Relaxed structures: Pb3ZrTi2O9

In Pb3ZrTi2O9, every Ti atom was replaced by Sn or Hf. Each began in the structure of Pb3ZrTi2O9, and the atoms and the lattice relaxed within its symmetry.

Pb3ZrSn2O9 (P-3m1), held on the lattice of Pb3ZrTi2O9, relaxed in PBE (VASP):
{"group": "P-3m1", "cell": {"a": 5.711, "c": 7.093}, "sites": [["O", "3e", 0, 0.5, 0], ["O", "6i", 0.1672, 0.3344, 0.3307], ["Pb", "1a", 0, 0, 0], ["Pb", "2d", "1/3", "2/3", 0.6738], ["Sn", "2d", "1/3", "2/3", 0.1668], ["Zr", "1b", 0, 0, 0.5]]}
